Relaxed structures: VSnS4

One point defect at a time was put into VSnS4: S vacancy (next to 2 Sn and 1 V); S-on-Sn antisite. The perfect cell has 24 atoms. Its lattice was held, and the atoms relaxed.

VSnS4 (P2/c), spin-polarized, relaxed in r2SCAN+D3(BJ):
{"group": "P2/c", "cell": {"a": 5.805, "b": 7.133, "c": 5.996, "beta": 90.85}, "sites": [["S", "4g", 0.2407, 0.1491, 0.0924], ["S", "4g", 0.2473, 0.3875, 0.5751], ["Sn", "2e", 0, 0.1143, 0.75], ["V", "2e", 0, 0.4173, 0.25]]}

A neutral S vacancy (next to 2 Sn and 1 V) in VSnS4 (P2/c), 24-atom cell, spin-polarized, relaxed in r2SCAN+D3(BJ):
23
Lattice="-5.7586 0 -5.9546 5.852 0 -6.0369 5.8053 -7.1331 -0.0411" pbc="T T T"
Sn 0.186 -0.878 -10.533
S 4.537 -6.14 -9.602
S 4.519 -2.686 -9.398
S 1.502 -4.434 -8.559
S 1.583 -1.068 -8.453
Sn 5.98 -6.369 -7.596
V 0.026 -2.769 -7.547
V 5.675 -3.112 -7.442
S 4.659 -1.061 -6.748
S -1.478 -0.986 -6.687
S 4.364 -4.487 -6.465
S -1.391 -4.332 -6.358
S 7.23 -2.748 -5.699
S 7.214 -6.156 -5.441
S 1.529 -6.081 -5.443
S 1.38 -2.625 -5.442
Sn -0.193 -0.833 -4.643
V 5.858 -4.299 -4.488
V 0.102 -4.294 -4.413
S 4.409 -6.101 -3.552
S 4.429 -2.697 -3.551
S 1.469 -4.324 -2.45
Sn 5.735 -6.03 -1.443

A neutral S vacancy (next to 2 Sn and 1 V) in VSnS4 (P2/c), 24-atom cell, spin-polarized, relaxed in rVV10 (doubtful: this method may have relaxed the cell to another structure than the given one):
23
Lattice="-5.6536 0 -6.0447 5.7529 0 -6.1357 5.7033 -7.3198 -0.0455" pbc="T T T"
Sn 0.093 -0.898 -10.645
S 4.43 -6.142 -9.787
S 4.521 -2.855 -9.601
S 1.593 -4.361 -8.787
S 1.576 -1.124 -8.486
Sn 5.903 -6.439 -7.707
V 0.116 -2.894 -7.715
V 5.435 -3.114 -7.396
S 4.392 -1.191 -6.858
S -1.438 -1.061 -6.826
S -1.284 -4.565 -6.566
S 4.17 -4.591 -6.495
S 7.075 -2.9 -5.782
S 1.436 -2.749 -5.555
S 7.109 -6.248 -5.453
S 1.624 -6.136 -5.345
V 0.202 -4.516 -4.774
Sn -0.213 -0.859 -4.684
V 5.697 -4.405 -4.445
S 4.267 -6.128 -3.691
S 4.272 -2.82 -3.498
S 1.333 -4.328 -2.522
Sn 5.885 -6.393 -1.612

A neutral S-on-Sn antisite in VSnS4 (P2/c), 24-atom cell, spin-polarized, relaxed in r2SCAN+D3(BJ):
24
Lattice="-5.7586 0 -5.9546 5.852 0 -6.0369 5.8053 -7.1331 -0.0411" pbc="T T T"
Sn 0.013 -0.849 -10.537
S 4.49 -6.082 -9.563
S 4.491 -2.699 -9.524
S 1.476 -4.317 -8.557
S 1.398 -0.881 -8.302
S 5.864 -6.63 -7.536
V 0.058 -3.049 -7.495
V 5.864 -2.869 -7.536
S -1.281 -0.881 -6.687
S 4.394 -1.024 -6.645
S 4.392 -4.367 -6.522
S -1.359 -4.317 -6.433
S 1.388 -2.726 -5.59
S 7.237 -6.082 -5.509
S 7.236 -2.699 -5.548
S 1.422 -6.087 -5.42
V 5.748 -4.333 -4.793
Sn 0.104 -0.849 -4.452
V 0.127 -4.333 -4.242
S 4.454 -6.087 -3.615
S 4.487 -2.726 -3.445
S 1.483 -4.367 -2.512
S 1.481 -1.024 -2.39
Sn 5.817 -6.318 -1.54

A neutral S-on-Sn antisite in VSnS4 (P2/c), 24-atom cell, spin-polarized, relaxed in rVV10:
24
Lattice="-5.6536 0 -6.0447 5.7529 0 -6.1357 5.7033 -7.3198 -0.0455" pbc="T T T"
Sn -0.115 -0.829 -10.709
S 4.249 -6.096 -9.831
S 4.388 -2.77 -9.647
S 1.524 -4.411 -8.662
S 1.402 -0.97 -8.459
S 5.765 -6.959 -7.658
V 5.765 -3.019 -7.658
V 0.062 -3.139 -7.613
S 4.253 -1.1 -6.828
S -1.278 -0.97 -6.767
S 4.335 -4.466 -6.578
S -1.4 -4.411 -6.564
S 1.398 -2.856 -5.666
S 7.143 -2.77 -5.669
S 1.378 -6.177 -5.461
S 7.282 -6.096 -5.485
V 5.801 -4.441 -4.874
Sn 0.24 -0.829 -4.517
V -0.024 -4.441 -4.307
S 4.4 -6.177 -3.72
S 4.38 -2.856 -3.515
S 1.443 -4.466 -2.603
S 1.525 -1.1 -2.352
Sn 5.716 -6.491 -1.568
